Relaxed structures from a DFT study of As on O's site in Si2ON2 (Cmc21)

They can include metastable forms and reference structures, such as a clean host or a free molecule. Learned potentials proposed many of the starting structures, and made any amorphous part.

A periodic cell (AsN32O15Si32, charge -1), relaxed in r2SCAN:
80
Lattice="8.8846 -5.5009 0 -8.8846 -5.5009 0 0 -5.5009 -9.712" pbc="T T T"
Si -1.584 -10.223 -9.702
Si 1.582 -10.222 -9.702
Si -7.153 -10.123 -9.702
Si 7.153 -10.124 -9.703
O -4.516 -12.474 -9.545
O 4.517 -12.47 -9.548
O -0.001 -9.927 -9.439
As 0.001 -14.423 -9.082
N -6.972 -11.704 -8.973
N -1.992 -11.728 -8.95
N 1.992 -11.727 -8.95
N 6.973 -11.705 -8.973
N -5.981 -8.999 -8.99
N -2.502 -8.958 -8.958
N 2.499 -8.957 -8.957
N 5.981 -9.002 -8.991
Si -1.572 -11.861 -7.288
Si 1.572 -11.86 -7.288
Si -5.905 -9.096 -7.282
Si -2.822 -9.084 -7.27
Si 2.821 -9.083 -7.269
Si 5.905 -9.097 -7.282
Si -1.565 -6.303 -7.304
Si 1.565 -6.301 -7.304
O 0 -12.111 -6.977
O 0 -6.595 -6.992
O -4.362 -9.397 -6.877
O 4.361 -9.397 -6.878
N -2.512 -13.094 -6.545
N 2.512 -13.093 -6.545
N -6.843 -10.338 -6.533
N -1.911 -10.338 -6.536
N 1.91 -10.338 -6.536
N 6.841 -10.34 -6.533
N -2.452 -7.573 -6.536
N 2.452 -7.571 -6.536
Si -1.567 -10.191 -4.861
Si 1.567 -10.19 -4.861
Si -6.02 -7.445 -4.868
Si -2.864 -7.436 -4.874
Si 2.864 -7.435 -4.874
Si 6.019 -7.446 -4.868
Si -1.586 -4.696 -4.888
Si 1.585 -4.695 -4.887
O 0 -4.394 -4.699
O 0 -9.861 -4.584
O -4.443 -7.126 -4.63
O 4.443 -7.126 -4.63
N -1.951 -11.7 -4.114
N 1.952 -11.699 -4.114
N -6.425 -8.941 -4.108
N -2.498 -8.947 -4.117
N 2.497 -8.945 -4.116
N 6.424 -8.943 -4.108
N -1.956 -6.194 -4.102
N 1.957 -6.193 -4.102
Si -2.911 -9.094 -2.451
Si 2.91 -9.093 -2.45
Si -1.579 -6.37 -2.43
Si 1.577 -6.369 -2.43
Si -7.301 -6.325 -2.434
Si 7.301 -6.326 -2.433
Si -2.822 -3.6 -2.439
Si 2.82 -3.6 -2.438
O 0 -12.088 -2.206
O -4.489 -9.401 -2.234
O 4.487 -9.401 -2.233
O -0.001 -6.69 -2.226
N -2.06 -10.363 -1.688
N 2.058 -10.362 -1.687
N -6.45 -7.612 -1.678
N -2.54 -7.588 -1.682
N 2.538 -7.587 -1.682
N 6.45 -7.613 -1.678
N -1.93 -4.856 -1.67
N 1.927 -4.855 -1.669
Si -2.971 -7.441 -0.011
Si 2.971 -7.439 -0.011
Si -2.826 -1.933 -0.015
Si 2.826 -1.933 -0.015

A periodic cell (AsN32O15Si32, charge +1), relaxed in r2SCAN:
80
Lattice="8.8846 -5.5009 0 -8.8846 -5.5009 0 0 -5.5009 -9.712" pbc="T T T"
Si -2.999 -12.85 -9.687
Si -1.543 -10.18 -9.683
Si -2.85 -7.442 -9.691
Si 6.981 -10.117 -9.563
O 4.455 -12.632 -9.526
O -4.552 -12.441 -9.508
O 0.038 -9.905 -9.437
N 1.943 -11.769 -8.972
N -6.313 -9.001 -8.97
N 2.549 -9.011 -8.96
N 1.845 -6.267 -8.994
N -1.986 -11.682 -8.929
N 6.848 -11.655 -8.89
N -2.446 -8.923 -8.923
N 6.004 -8.901 -8.895
Si 1.556 -11.899 -7.297
Si -1.583 -11.831 -7.26
Si -5.977 -9.135 -7.281
Si -2.838 -9.075 -7.254
Si 2.816 -9.126 -7.263
Si 1.529 -6.358 -7.3
Si 5.878 -9.036 -7.183
Si -1.619 -6.295 -7.231
O -0.021 -12.25 -7.074
O -4.405 -9.447 -7.029
O -0.048 -6.621 -7.028
O 4.353 -9.429 -6.823
N 2.511 -13.126 -6.552
N -6.926 -10.366 -6.556
N 1.875 -10.376 -6.553
N -2.547 -13.026 -6.491
N -1.888 -10.302 -6.501
N 6.906 -10.263 -6.52
N -2.52 -7.554 -6.499
N 2.444 -7.603 -6.549
Si 1.584 -10.23 -4.866
Si -6.007 -7.494 -4.88
Si 2.875 -7.464 -4.885
Si 1.586 -4.732 -4.878
Si -1.536 -10.137 -4.828
Si -2.876 -7.39 -4.832
Si 6.017 -7.367 -4.809
Si -1.561 -4.63 -4.849
O -4.454 -7.132 -4.584
O 4.433 -7.093 -4.592
O 0.024 -4.369 -4.64
O 0.036 -9.849 -4.544
N 1.926 -11.768 -4.155
N -6.346 -9.014 -4.125
N 2.564 -9.002 -4.147
N -2.444 -8.883 -4.072
N 6.471 -8.86 -4.074
N 1.93 -6.246 -4.125
N -1.991 -6.122 -4.085
N -1.949 -11.621 -4.041
Si 2.983 -9.118 -2.492
Si -7.221 -6.404 -2.477
Si 1.565 -6.396 -2.457
Si -2.877 -9.012 -2.427
Si -1.594 -6.291 -2.42
Si 7.388 -6.283 -2.391
Si 2.891 -3.677 -2.449
Si -2.764 -3.517 -2.41
O 0.075 -12.031 -2.154
O -4.406 -9.478 -2.183
O 4.553 -9.294 -2.184
O -0.024 -6.658 -2.241
N 2.26 -10.478 -1.738
N -6.41 -7.692 -1.692
N 2.48 -7.654 -1.702
N 1.978 -4.912 -1.679
N -1.872 -10.224 -1.609
N -2.562 -7.511 -1.646
N 6.489 -7.518 -1.627
N -1.894 -4.783 -1.647
As -0.073 -9.014 -0.413
Si -7.101 -4.776 -0.113
Si 2.891 -7.472 -0.038
Si 1.602 -4.746 -0.008
Si 2.823 -1.993 -0.02

A periodic cell (AsN32O15Si32, charge +1, atomic moments summing to 1.2 μB), relaxed in r2SCAN:
80
Lattice="8.8846 -5.5009 0 -8.8846 -5.5009 0 0 -5.5009 -9.712" pbc="T T T"
O -4.509 -12.55 -9.494
O 4.508 -12.535 -9.508
O -0.005 -9.912 -9.442
As -0.003 -14.254 -9.288
N -6.972 -11.712 -8.963
N 6.974 -11.719 -8.962
N -6.163 -8.956 -8.965
N -2.501 -8.967 -8.958
N 2.487 -8.961 -8.957
N 6.168 -8.964 -8.964
N -1.984 -11.715 -8.949
N 1.98 -11.709 -8.95
Si -1.578 -11.842 -7.278
Si 1.575 -11.836 -7.278
Si -2.841 -9.093 -7.275
Si 2.835 -9.088 -7.276
Si -1.569 -6.336 -7.276
Si 1.568 -6.328 -7.277
Si -5.95 -9.084 -7.242
Si 5.948 -9.09 -7.242
O -0.001 -12.157 -7.031
O -4.399 -9.432 -6.965
O 4.394 -9.432 -6.976
O 0 -6.641 -7.018
N -2.511 -13.083 -6.534
N 2.512 -13.076 -6.535
N -6.931 -10.314 -6.548
N -1.916 -10.329 -6.529
N 1.91 -10.323 -6.53
N 6.923 -10.323 -6.547
N -2.494 -7.575 -6.536
N 2.495 -7.567 -6.539
Si -1.564 -10.182 -4.855
Si 1.563 -10.176 -4.855
Si -6.015 -7.429 -4.857
Si -2.876 -7.431 -4.865
Si 2.875 -7.424 -4.867
Si 6.015 -7.433 -4.856
Si -1.574 -4.686 -4.868
Si 1.568 -4.68 -4.868
O -0.001 -9.842 -4.575
O -4.445 -7.104 -4.609
O 4.445 -7.101 -4.61
O -0.003 -4.359 -4.64
N -1.935 -11.699 -4.112
N 1.938 -11.692 -4.113
N -6.4 -8.94 -4.113
N -2.509 -8.946 -4.115
N 2.506 -8.937 -4.116
N 6.392 -8.947 -4.113
N -1.945 -6.195 -4.111
N 1.944 -6.189 -4.112
Si -2.918 -9.081 -2.459
Si 2.913 -9.074 -2.46
Si -1.573 -6.359 -2.44
Si 1.567 -6.353 -2.441
Si 7.311 -6.35 -2.446
Si -7.309 -6.343 -2.448
Si -2.838 -3.606 -2.44
Si 2.833 -3.602 -2.441
O 0.001 -12.087 -2.167
O -4.479 -9.409 -2.191
O 4.473 -9.401 -2.186
O -0.002 -6.707 -2.202
N -2.037 -10.358 -1.697
N 2.033 -10.35 -1.696
N -6.432 -7.602 -1.682
N -2.521 -7.589 -1.674
N 2.516 -7.582 -1.676
N 6.438 -7.611 -1.679
N -1.934 -4.854 -1.675
N 1.922 -4.846 -1.677
Si -2.951 -7.4 -0.019
Si 2.95 -7.392 -0.022
Si -7.083 -4.706 -0.024
Si -1.576 -4.713 0
Si 1.567 -4.708 -0.001
Si 7.088 -4.714 -0.026
Si -2.829 -1.967 -0.018
Si 2.826 -1.965 -0.018

A periodic cell (AsN32O15Si32, atomic moments summing to 0.5 μB), relaxed in r2SCAN:
80
Lattice="8.8846 -5.5009 0 -8.8846 -5.5009 0 0 -5.5009 -9.712" pbc="T T T"
Si -1.579 -10.227 -9.7
Si 1.581 -10.232 -9.7
As 0.003 -14.34 -9.493
O -4.537 -12.485 -9.545
O 4.536 -12.483 -9.549
O 0.002 -9.95 -9.422
N -6.982 -11.701 -8.962
N 6.98 -11.696 -8.96
N -6.003 -8.99 -8.963
N 6.007 -8.983 -8.962
N -2.01 -11.725 -8.946
N 2.009 -11.731 -8.946
N -2.489 -8.958 -8.949
N 2.492 -8.964 -8.949
Si -1.575 -11.864 -7.286
Si 1.576 -11.87 -7.286
Si -5.889 -9.096 -7.256
Si -2.81 -9.092 -7.262
Si 2.812 -9.097 -7.261
Si 5.891 -9.09 -7.256
Si -1.569 -6.31 -7.286
Si 1.568 -6.314 -7.286
O 0 -12.21 -7.054
O -0.001 -6.597 -6.994
O -4.351 -9.43 -6.87
O 4.354 -9.428 -6.871
N -2.529 -13.084 -6.537
N 2.529 -13.09 -6.537
N -6.886 -10.318 -6.549
N -1.874 -10.335 -6.534
N 1.879 -10.343 -6.533
N 6.889 -10.312 -6.549
N -2.469 -7.567 -6.533
N 2.464 -7.574 -6.533
Si -1.559 -10.185 -4.851
Si 1.563 -10.191 -4.851
Si -6.017 -7.442 -4.858
Si -2.871 -7.432 -4.867
Si 2.871 -7.437 -4.868
Si 6.017 -7.436 -4.858
Si -1.578 -4.688 -4.88
Si 1.58 -4.693 -4.88
O 0.001 -4.389 -4.676
O 0.003 -9.851 -4.554
O -4.444 -7.122 -4.609
O 4.444 -7.12 -4.613
N -1.944 -11.696 -4.11
N 1.944 -11.703 -4.11
N 2.511 -8.951 -4.116
N -6.423 -8.943 -4.109
N -2.502 -8.944 -4.115
N 6.426 -8.937 -4.109
N -1.959 -6.188 -4.106
N 1.957 -6.196 -4.106
Si -2.935 -9.084 -2.458
Si 2.938 -9.088 -2.458
Si -1.577 -6.368 -2.434
Si 1.576 -6.373 -2.434
Si -7.3 -6.327 -2.434
Si 7.301 -6.322 -2.434
Si -2.801 -3.599 -2.437
Si 2.803 -3.604 -2.438
O 0 -12.018 -2.18
O -4.505 -9.382 -2.221
O 4.509 -9.381 -2.217
O -0.001 -6.716 -2.233
N -2.107 -10.368 -1.686
N 2.114 -10.376 -1.686
N -6.482 -7.624 -1.669
N -2.538 -7.59 -1.673
N 2.532 -7.597 -1.672
N 6.481 -7.617 -1.67
N -1.916 -4.857 -1.668
N 1.921 -4.864 -1.668
Si -2.989 -7.424 -0.008
Si 2.989 -7.429 -0.008
Si -7.063 -4.652 -0.004
Si 7.064 -4.647 -0.004
Si 2.806 -1.95 -0.013
Si -2.806 -1.944 -0.013

A periodic cell (AsN32O15Si32, charge +3), relaxed in r2SCAN:
80
Lattice="8.8846 -5.5009 0 -8.8846 -5.5009 0 0 -5.5009 -9.712" pbc="T T T"
Si -2.847 -12.945 -9.661
Si 2.919 -12.864 -9.694
O -4.414 -12.582 -9.656
Si -6.755 -10.258 -9.699
Si -1.557 -10.213 -9.684
Si 1.576 -10.182 -9.683
Si 7.055 -10.203 -9.673
Si -2.837 -7.486 -9.702
O 4.495 -12.574 -9.471
O 0.005 -9.853 -9.464
N 6.991 -11.716 -8.953
N 2.567 -14.395 -8.903
N -6.842 -11.705 -8.913
N -1.908 -11.737 -8.935
N 1.95 -11.69 -8.93
N -2.498 -8.979 -8.943
N 2.529 -8.956 -8.926
N 6.246 -8.968 -8.886
Si 1.564 -11.835 -7.254
Si -2.852 -9.114 -7.266
Si -1.54 -6.355 -7.253
Si -1.557 -11.88 -7.25
Si -5.98 -9.058 -7.191
Si 2.857 -9.097 -7.238
Si 5.96 -9.122 -7.188
Si 1.605 -6.328 -7.229
O 0.035 -6.671 -7.068
O 0.007 -12.227 -7.012
O -4.423 -9.435 -7.003
O 4.407 -9.472 -6.933
N -2.524 -13.099 -6.508
N 2.533 -13.043 -6.499
N -1.925 -10.357 -6.529
N -6.949 -10.3 -6.512
N 1.888 -10.313 -6.513
N 6.958 -10.348 -6.513
N -2.484 -7.59 -6.53
N 2.535 -7.563 -6.509
Si -1.572 -10.209 -4.869
Si -2.876 -7.431 -4.87
Si 1.55 -10.164 -4.844
Si 5.999 -7.457 -4.839
Si -6.003 -7.399 -4.827
Si 2.883 -7.41 -4.839
Si -1.56 -4.692 -4.84
Si 1.567 -4.66 -4.836
O -0.02 -9.848 -4.565
O -4.429 -7.087 -4.556
O -0.001 -4.359 -4.56
O 4.447 -7.109 -4.538
N -1.931 -11.722 -4.106
N 1.941 -11.667 -4.074
N -2.545 -8.973 -4.132
N 6.379 -8.97 -4.087
N -6.393 -8.916 -4.091
N 2.481 -8.921 -4.092
N -1.921 -6.223 -4.087
N 1.96 -6.168 -4.087
Si -2.979 -9.108 -2.516
Si 2.92 -9.031 -2.461
Si 7.309 -6.418 -2.464
Si -7.312 -6.336 -2.425
Si -1.519 -6.311 -2.442
Si 1.628 -6.301 -2.42
Si -2.864 -3.626 -2.423
Si 2.805 -3.562 -2.424
O -0.009 -11.989 -2.111
O 4.449 -9.422 -2.144
O -4.492 -9.309 -2.115
O 0.044 -6.627 -2.122
N -2.047 -10.363 -1.7
N 6.425 -7.623 -1.661
N 2.013 -10.31 -1.646
N -2.22 -7.756 -1.61
N -6.46 -7.58 -1.648
N 2.505 -7.57 -1.647
N -1.982 -4.886 -1.64
N 1.961 -4.819 -1.644
As -0.412 -8.998 -1.547
Si 2.896 -1.999 -0.009

A periodic cell (AsN32O15Si32, charge +3), relaxed in r2SCAN:
80
Lattice="8.8846 -5.5009 0 -8.8846 -5.5009 0 0 -5.5009 -9.712" pbc="T T T"
Si -2.903 -7.423 -9.709
Si 2.89 -7.43 -9.708
As -0.013 -12.831 -9.642
O -0.003 -9.801 -9.548
O -4.392 -12.646 -9.396
O 4.379 -12.637 -9.404
N -1.729 -11.768 -9.049
N 1.719 -11.774 -9.047
N -2.544 -8.96 -8.961
N 2.535 -8.966 -8.96
N -2.263 -14.458 -8.947
N 2.264 -14.467 -8.947
N -6.975 -11.732 -8.949
N 6.964 -11.726 -8.949
Si -6.087 -9.156 -7.288
Si 6.081 -9.151 -7.289
Si -2.926 -9.109 -7.287
Si 2.918 -9.114 -7.287
Si -1.565 -6.396 -7.263
Si 1.556 -6.401 -7.263
O -0.006 -12.273 -7.156
Si -1.599 -11.867 -7.229
Si 1.589 -11.872 -7.229
O 4.497 -9.471 -7.153
O -4.502 -9.47 -7.148
O -0.005 -6.761 -7.024
N -1.978 -10.362 -6.553
N 1.973 -10.369 -6.552
N -2.524 -13.11 -6.541
N 2.511 -13.117 -6.539
N -2.531 -7.616 -6.524
N 2.52 -7.622 -6.524
N -1.894 -4.869 -6.509
N 1.889 -4.876 -6.508
Si -1.58 -10.22 -4.862
Si 1.574 -10.226 -4.862
Si -5.979 -7.463 -4.851
Si 5.968 -7.456 -4.852
Si -2.856 -7.469 -4.844
Si 2.845 -7.474 -4.844
Si -1.561 -4.687 -4.832
Si 1.553 -4.693 -4.831
O -0.003 -9.913 -4.684
O -4.417 -7.11 -4.582
O 4.406 -7.108 -4.582
O -0.004 -4.328 -4.533
N -1.951 -11.733 -4.115
N 1.939 -11.741 -4.114
N -6.329 -8.987 -4.107
N -2.478 -8.977 -4.095
N 2.475 -8.984 -4.095
N 6.323 -8.979 -4.108
N -1.883 -6.235 -4.087
N 1.868 -6.243 -4.087
Si -2.798 -9.165 -2.423
Si 2.79 -9.17 -2.422
Si -7.338 -6.411 -2.445
Si 7.328 -6.405 -2.446
Si -1.642 -6.314 -2.421
Si 1.63 -6.321 -2.42
Si -2.964 -3.583 -2.44
Si 2.956 -3.591 -2.44
O -0.006 -1.327 -2.195
O -4.371 -9.439 -2.13
O 4.364 -9.437 -2.13
O -0.007 -6.591 -1.866
N -1.817 -10.368 -1.676
N 1.813 -10.375 -1.675
N -6.328 -7.59 -1.673
N 6.316 -7.582 -1.674
N -2.012 -4.824 -1.682
N 2.007 -4.832 -1.681
N -2.419 -7.635 -1.65
N 2.404 -7.642 -1.649
Si -1.581 -4.584 -0.053
Si 1.574 -4.593 -0.051
Si -2.875 -7.535 -0.013
Si 2.862 -7.539 -0.012
Si -7.56 -4.782 -0.01
Si 7.556 -4.779 -0.011

A periodic cell (AsN32O15Si32, charge +2, atomic moments summing to 0.5 μB), relaxed in r2SCAN:
80
Lattice="8.8846 -5.5009 0 -8.8846 -5.5009 0 0 -5.5009 -9.712" pbc="T T T"
O 4.43 -12.646 -9.453
O -0.011 -9.841 -9.47
O -4.431 -12.708 -9.427
N 6.922 -11.749 -8.955
N -2.521 -8.976 -8.96
N 2.485 -8.981 -8.956
N -2.345 -14.416 -8.931
N 2.449 -14.438 -8.942
N -6.899 -11.739 -8.95
N -1.93 -11.696 -8.94
N 1.91 -11.709 -8.947
As -0.136 -14.215 -8.824
Si 1.575 -11.807 -7.255
Si -2.894 -9.093 -7.286
Si 2.89 -9.101 -7.29
Si -1.568 -6.377 -7.27
Si 1.582 -6.368 -7.26
Si -1.583 -11.799 -7.248
Si -6.034 -9.087 -7.231
Si 6.042 -9.095 -7.23
O -4.472 -9.43 -7.085
O 4.477 -9.439 -7.142
O 0.008 -6.71 -7.092
O -0.004 -12.037 -6.944
N -2.478 -13.084 -6.523
N 2.472 -13.081 -6.522
N -6.975 -10.337 -6.533
N -1.993 -10.318 -6.507
N 1.993 -10.325 -6.509
N 6.98 -10.344 -6.533
N -2.524 -7.585 -6.531
N 2.537 -7.586 -6.537
Si 1.569 -10.178 -4.853
Si -2.884 -7.436 -4.854
Si 2.885 -7.432 -4.857
Si -1.572 -10.178 -4.85
Si -6.02 -7.434 -4.847
Si 6.02 -7.439 -4.848
Si -1.561 -4.696 -4.842
Si 1.564 -4.691 -4.843
O 0 -9.839 -4.618
O -4.452 -7.099 -4.608
O 4.452 -7.104 -4.604
O 0.001 -4.353 -4.582
N -1.921 -11.707 -4.112
N 1.925 -11.701 -4.103
N -6.374 -8.957 -4.108
N 6.372 -8.963 -4.111
N -2.512 -8.947 -4.1
N 2.506 -8.942 -4.106
N -1.94 -6.207 -4.106
N 1.94 -6.205 -4.109
Si 2.89 -9.073 -2.457
Si 7.315 -6.385 -2.453
Si -2.889 -9.09 -2.445
Si -7.32 -6.384 -2.447
Si -1.567 -6.354 -2.438
Si 1.56 -6.351 -2.44
Si -2.875 -3.619 -2.438
Si 2.872 -3.621 -2.436
O 4.438 -9.434 -2.157
O -0.003 -6.694 -2.175
O -0.001 -12.164 -2.139
O -4.443 -9.439 -2.149
N -1.963 -10.362 -1.705
N 1.968 -10.351 -1.696
N -6.377 -7.601 -1.68
N -2.496 -7.595 -1.67
N 2.489 -7.591 -1.672
N 6.38 -7.606 -1.684
N -1.951 -4.853 -1.674
N 1.936 -4.849 -1.675
Si 7.204 -4.807 -0.058
Si -2.859 -7.389 -0.019
Si 2.86 -7.394 -0.017
Si -7.021 -4.789 -0.043
Si -1.571 -4.686 -0.007
Si 1.546 -4.697 -0.008
Si -2.892 -1.992 -0.019
Si 2.885 -2.018 -0.016

A periodic cell (AsN32O15Si32, charge +1), relaxed in r2SCAN:
80
Lattice="8.8846 -5.5009 0 -8.8846 -5.5009 0 0 -5.5009 -9.712" pbc="T T T"
Si 2.986 -12.854 -9.706
Si 1.53 -10.184 -9.7
Si 2.833 -7.447 -9.707
Si -6.995 -10.124 -9.597
O -4.474 -12.635 -9.522
O 4.538 -12.439 -9.528
O -0.048 -9.91 -9.45
N -1.964 -11.759 -8.986
N -2.556 -9.005 -8.976
N 6.291 -8.991 -8.977
N -1.864 -6.257 -9.008
N -6.872 -11.66 -8.914
N 1.977 -11.683 -8.947
N -6.021 -8.907 -8.918
N 2.427 -8.925 -8.94
Si -1.571 -11.891 -7.312
Si 1.571 -11.833 -7.279
Si -2.828 -9.12 -7.279
Si 2.822 -9.076 -7.271
Si 5.957 -9.126 -7.287
Si -1.542 -6.351 -7.313
Si 1.603 -6.294 -7.251
Si -5.893 -9.039 -7.206
O 0.005 -12.248 -7.098
O 4.388 -9.451 -7.046
O 0.032 -6.618 -7.038
O -4.366 -9.426 -6.845
N -2.527 -13.117 -6.563
N -1.887 -10.369 -6.567
N 6.913 -10.357 -6.57
N -2.456 -7.597 -6.564
N 2.532 -13.031 -6.51
N -6.916 -10.267 -6.538
N 1.876 -10.305 -6.518
N 2.508 -7.552 -6.519
Si -1.591 -10.222 -4.881
Si -2.884 -7.458 -4.9
Si 5.999 -7.481 -4.89
Si 2.866 -7.391 -4.852
Si -1.593 -4.722 -4.893
Si 1.553 -4.632 -4.868
Si 1.529 -10.14 -4.843
Si -6.027 -7.372 -4.829
O -0.03 -4.364 -4.657
O -0.042 -9.846 -4.561
O -4.443 -7.091 -4.613
O 4.444 -7.126 -4.597
N -1.934 -11.756 -4.162
N -2.567 -8.993 -4.159
N 1.939 -11.627 -4.062
N 6.345 -9.001 -4.138
N -6.473 -8.866 -4.092
N 2.441 -8.885 -4.093
N -1.941 -6.236 -4.142
N 1.974 -6.128 -4.104
Si -2.991 -9.11 -2.505
Si -1.58 -6.389 -2.473
Si 7.227 -6.392 -2.485
Si -2.891 -3.663 -2.464
Si 2.873 -9.016 -2.447
Si -7.381 -6.283 -2.408
Si 1.577 -6.298 -2.439
Si 2.758 -3.528 -2.427
O 0.006 -6.668 -2.257
O -0.07 -12.026 -2.168
O 4.409 -9.46 -2.202
O -4.558 -9.317 -2.202
N -2.246 -10.458 -1.745
N 6.408 -7.678 -1.705
N -2.514 -7.636 -1.719
N 2.547 -7.517 -1.664
N -1.98 -4.9 -1.695
N 1.879 -4.79 -1.665
N 1.901 -10.239 -1.628
N -6.491 -7.527 -1.646
As 0.032 -8.982 -0.397
Si -2.912 -7.46 -0.05
Si 7.082 -4.763 -0.114
Si -1.612 -4.741 -0.023
Si -2.835 -1.989 -0.034

A periodic cell (AsN32O15Si32, charge +1), relaxed in r2SCAN:
80
Lattice="8.8846 -5.5009 0 -8.8846 -5.5009 0 0 -5.5009 -9.712" pbc="T T T"
Si -7.025 -10.175 -9.702
Si -1.574 -10.22 -9.702
Si 1.571 -10.221 -9.701
Si 7.025 -10.175 -9.7
O -4.524 -12.509 -9.515
O 4.523 -12.506 -9.52
O -0.001 -9.927 -9.425
N -1.979 -11.731 -8.952
N 1.978 -11.732 -8.952
N -6.97 -11.699 -8.948
N 6.968 -11.7 -8.947
N -6.088 -8.961 -8.934
N -2.493 -8.965 -8.946
N 2.49 -8.965 -8.946
N 6.088 -8.961 -8.934
Si -1.572 -11.872 -7.282
Si 1.571 -11.872 -7.282
Si -2.811 -9.101 -7.258
Si 2.809 -9.101 -7.259
Si -1.571 -6.318 -7.266
Si 1.57 -6.318 -7.266
Si -5.901 -9.089 -7.229
Si 5.9 -9.089 -7.229
O -0.001 -12.279 -7.103
O -0.001 -6.608 -7.008
O -4.359 -9.444 -6.897
O 4.357 -9.444 -6.898
N -2.538 -13.078 -6.524
N 2.536 -13.078 -6.525
N -6.907 -10.31 -6.54
N -1.862 -10.342 -6.532
N 1.861 -10.342 -6.532
N 6.906 -10.309 -6.54
N -2.476 -7.575 -6.528
N 2.475 -7.575 -6.529
Si -2.873 -7.426 -4.863
Si 2.872 -7.426 -4.864
Si -1.574 -4.681 -4.867
Si 1.575 -4.682 -4.867
Si -1.557 -10.184 -4.848
Si 1.557 -10.185 -4.848
Si -6.01 -7.431 -4.847
Si 6.01 -7.43 -4.846
O -4.441 -7.108 -4.594
O 4.441 -7.108 -4.594
O 0 -4.369 -4.649
O 0 -9.844 -4.536
N -1.939 -11.695 -4.103
N 1.939 -11.696 -4.103
N -6.408 -8.937 -4.103
N -2.508 -8.944 -4.116
N 2.509 -8.944 -4.116
N 6.409 -8.937 -4.103
N -1.956 -6.186 -4.104
N 1.955 -6.187 -4.104
Si -2.937 -9.067 -2.466
Si 2.938 -9.067 -2.466
Si -1.58 -6.353 -2.437
Si 1.577 -6.353 -2.437
Si -7.305 -6.342 -2.436
Si 7.306 -6.341 -2.436
Si -2.817 -3.599 -2.433
Si 2.818 -3.601 -2.433
O 0 -12.031 -2.157
O -4.492 -9.399 -2.19
O 4.493 -9.395 -2.189
O -0.001 -6.701 -2.235
N -2.068 -10.351 -1.687
N 2.072 -10.353 -1.688
N -6.455 -7.609 -1.665
N -2.535 -7.583 -1.673
N 2.531 -7.584 -1.672
N 6.456 -7.607 -1.664
N -1.922 -4.849 -1.666
N 1.921 -4.849 -1.666
As 0.001 -8.918 -0.216
Si -2.973 -7.41 -0.006
Si 2.972 -7.411 -0.007
Si -2.818 -1.957 -0.002
Si 2.816 -1.957 -0.002

A periodic cell (AsN32O15Si32, atomic moments summing to 0.5 μB), relaxed in r2SCAN:
80
Lattice="8.8846 -5.5009 0 -8.8846 -5.5009 0 0 -5.5009 -9.712" pbc="T T T"
Si -1.607 -10.234 -9.707
Si 1.553 -10.23 -9.704
O -4.558 -12.48 -9.557
O 4.51 -12.474 -9.546
As -0.032 -14.357 -9.416
O -0.028 -9.946 -9.43
N -7.001 -11.706 -8.964
N -2.026 -11.738 -8.955
N 1.977 -11.731 -8.95
N 6.955 -11.711 -8.969
N -6.019 -8.989 -8.973
N -2.526 -8.971 -8.957
N 2.47 -8.966 -8.953
N 5.968 -9 -8.98
Si -1.601 -11.87 -7.292
Si 1.547 -11.867 -7.289
Si -5.917 -9.095 -7.264
Si -2.842 -9.1 -7.268
Si 2.789 -9.096 -7.264
Si 5.864 -9.098 -7.268
Si -1.593 -6.32 -7.294
Si 1.544 -6.316 -7.291
O -0.027 -12.196 -7.038
O -0.025 -6.599 -6.999
O -4.382 -9.428 -6.869
O 4.329 -9.432 -6.872
N -6.914 -10.317 -6.555
N 6.861 -10.32 -6.56
N -2.554 -13.093 -6.547
N 2.5 -13.09 -6.544
N -1.909 -10.344 -6.54
N 1.856 -10.341 -6.538
N -2.492 -7.577 -6.541
N 2.44 -7.573 -6.536
Si -1.588 -10.195 -4.859
Si 1.536 -10.192 -4.856
Si -6.042 -7.442 -4.864
Si -2.895 -7.439 -4.875
Si 2.843 -7.437 -4.871
Si 5.989 -7.445 -4.866
Si -1.605 -4.695 -4.89
Si 1.552 -4.691 -4.886
O -0.027 -4.386 -4.686
O -0.026 -9.86 -4.563
O -4.468 -7.123 -4.619
O 4.417 -7.126 -4.617
N -1.973 -11.705 -4.117
N 1.922 -11.701 -4.112
N -2.53 -8.953 -4.123
N -6.45 -8.942 -4.113
N 2.473 -8.947 -4.117
N 6.392 -8.948 -4.117
N -1.979 -6.198 -4.113
N 1.929 -6.193 -4.109
Si -2.956 -9.093 -2.466
Si 2.901 -9.089 -2.46
Si -1.602 -6.376 -2.439
Si 1.549 -6.371 -2.437
Si -7.329 -6.33 -2.437
Si 7.274 -6.334 -2.44
Si -2.838 -3.608 -2.445
Si 2.782 -3.605 -2.442
O -0.028 -12.047 -2.19
O -4.526 -9.392 -2.225
O 4.471 -9.397 -2.225
O -0.026 -6.721 -2.227
N -2.114 -10.37 -1.691
N 2.057 -10.366 -1.688
N -6.499 -7.621 -1.674
N -2.555 -7.603 -1.678
N 2.506 -7.595 -1.675
N 6.44 -7.624 -1.679
N -1.947 -4.865 -1.675
N 1.894 -4.861 -1.672
Si -3.014 -7.432 -0.016
Si 2.964 -7.426 -0.013
Si -7.087 -4.656 -0.001
Si 7.044 -4.659 -0.007
Si -2.838 -1.955 -0.019
Si 2.786 -1.952 -0.017
